La2GaYO6 (R-3)

La2GaYO6 was derived from La2GaAlO6 (R-3; itself made from LaAlO3 by substitution) by replacing Al by Y.

How was it computed?
We optimised the atoms and lattice with plane-wave PBE in Quantum ESPRESSO, keeping the symmetry. For comparison we relaxed it with the machine-learned potential MACE-MPA-0 and r2SCAN (VASP).

Computing times, on virtual CPUs of a shared server
Method | k-points | One run
PBE (Quantum ESPRESSO) | 6×6×6 | 2.7 min on 6 CPUs
r2SCAN (VASP) | 6×6×6 | not given
MACE-MPA-0 | n/a | under 1 s on 1 CPU
One run is the wall time to compute the 10-atom cell from scratch, at fixed geometry with those k-points, plus any analysis of its bands, orbitals and charges, which differs between methods.

Where are the atoms?
The crystal is trigonal (R-3). Its primitive cell in extended XYZ format, in Å:
10
Lattice="2.9417 1.6984 4.6385 -2.9417 1.6984 4.6385 0 -3.3967 4.6385" pbc="T T T"
O 1.874 -0.428 8.104
O -1.308 -1.409 8.104
O -0.566 1.837 8.104
O -1.874 0.428 5.811
O 0.566 -1.837 5.811
O 1.308 1.409 5.811
Y 0 0 6.958
Ga 0 0 0
La 0 0 3.306
La 0 0 10.609

La has 6 O at 2.39 to 2.70 Å; Y has 6 O at 2.24 Å; Ga has 6 O at 2.03 Å.

What is known of its stability?
At 0 K, local-orbital PBE in the program CP2K finds no imaginary vibration at the zone centre.

What does the calculation predict?
Property | Method and value
Band gap (eV) | PBE gives 4.38, r2SCAN gives 4.90
Formation energy (eV/atom) | PBE gives −3.013, MACE-MPA-0 gives −3.175
Volume per atom (Å³) | PBE gives 13.90, MACE-MPA-0 gives 13.91, r2SCAN gives 13.56
Bulk modulus (GPa) | MACE-MPA-0 gives 123
Harmonic-mean hole mass (m_e) | PBE gives 1.32
Highest TO phonon at Γ (cm⁻¹) | MACE-MPA-0 gives 623

In PBE the gap is nearly direct; the valence edge is mainly O p. RevPBE in the program GPAW has no result, as it didn't converge within the allowed steps.